Computed properties of LaAg2Al2 (I4/mmm)

This crystal was modelled from LaAg2Sn2 (I4/mmm) by replacing Sn by Al.

We optimised the atoms and lattice with plane-wave r2SCAN, keeping the symmetry. For comparison we relaxed it with PBEsol.

Computing times, on virtual CPUs of a shared Intel Xeon server
Method | k-points | One run
r2SCAN | 9×9×9 | 65 s on 1 CPU
PBEsol | 9×9×9 | 37 s on 1 CPU
r2SCAN+SOC | 9×9×9 | 2 min on 1 CPU
HSE06 | 7×7×7 | 71 s on 4 CPUs
HISS | 7×7×7 | 73 s on 4 CPUs
One run is the wall time to compute the 5-atom cell from scratch, at fixed geometry with those k-points, plus any analysis of its bands, orbitals and charges, which differs between methods.

The plasma energy is the unscreened one, from the bands' slopes on the Fermi surface, which was sampled on a fine grid of its own, and not on the k-mesh. It is not the plasmon's energy, which is shifted by transitions between bands. Among metals that have been measured, Drude fits to optical data mostly come within 10% of such values for simple and noble metals. They are up to about 40% lower for transition metals and their compounds, and lower still for strongly correlated ones. The mean over directions is a root mean square. The resistivity is only the part that phonons cause in a perfect, ordered crystal, by the Boltzmann equation with harmonic phonons and no thermal expansion. In tests, half of 74 compounds measured 1.1 to 2 times r2SCAN's value, or 1.2 to 2.1 times PBEsol's, in part from their defects. A quarter measured more, carbides often several times as much, and a few about a third less than was computed. The mean over directions is the inverse of the mean conductivity, and is near a polycrystal's value.

The crystal is tetragonal (I4/mmm). Its primitive cell in POSCAR format:
LaAg2Al2
1.0
-4.533 0 0
0 4.533 0
2.2665 -2.2665 -5.2344
Ag Al La
2 2 1
Direct
0.75 0.25 0.5
0.25 0.75 0.5
0.6226 0.6226 0.2451
0.3774 0.3774 0.7549
0 0 0

Method | Formation energy (eV/atom) | Volume per atom (Å³) | Resistivity from phonons at 300 K (mean over directions), in μΩ cm | Drude plasma energy (mean over directions), in eV
r2SCAN | −0.376 | 21.51 | 18.5 | 5.33
PBEsol | −0.367 | 20.90 | 21.2 | 5.16

It has no band gap in r2SCAN. It has none in HSE06 or HISS either.

At 0 K, r2SCAN finds no imaginary vibration in a supercell of 135 atoms.